Relaxed structures: HfZrNbSe6

Biaxial strain was applied to a sheet of HfZrNbSe6 in its plane. Positive strain is tensile. Only the atoms relaxed in the strained cells.

A sheet of HfZrNbSe6, -0.75% biaxial strain in its plane, relaxed in PBE (VASP):
9
Lattice="-6.3198 0 0 3.1599 -5.4731 0 0 0 16.1593" pbc="T T F"
Se -4.178 -3.623 6.451
Se -1.093 -1.807 6.451
Se -4.208 -0.043 6.451
Zr 0 -3.649 8.08
Nb -3.16 -1.824 8.08
Hf 0 0 8.08
Se -2.141 -3.623 9.709
Se -5.227 -1.807 9.709
Se -2.112 -0.043 9.709

A sheet of HfZrNbSe6, +0.75% biaxial strain in its plane, relaxed in PBE (VASP):
9
Lattice="-6.4153 0 0 3.2076 -5.5558 0 0 0 16.1593" pbc="T T F"
Se -4.24 -3.676 6.474
Se -1.112 -1.834 6.474
Se -4.271 -0.046 6.474
Zr 0 -3.704 8.08
Nb -3.208 -1.852 8.08
Hf 0 0 8.08
Se -2.175 -3.676 9.685
Se -5.304 -1.834 9.685
Se -2.144 -0.046 9.685

A sheet of HfZrNbSe6, +1.5% biaxial strain in its plane, relaxed in PBE (VASP):
9
Lattice="-6.463 0 0 3.2315 -5.5971 0 0 0 16.1593" pbc="T T F"
Se -4.271 -3.703 6.486
Se -1.121 -1.847 6.486
Se -4.303 -0.047 6.486
Zr 0 -3.731 8.08
Nb -3.232 -1.866 8.08
Hf 0 0 8.08
Se -2.192 -3.703 9.673
Se -5.342 -1.847 9.673
Se -2.16 -0.047 9.673
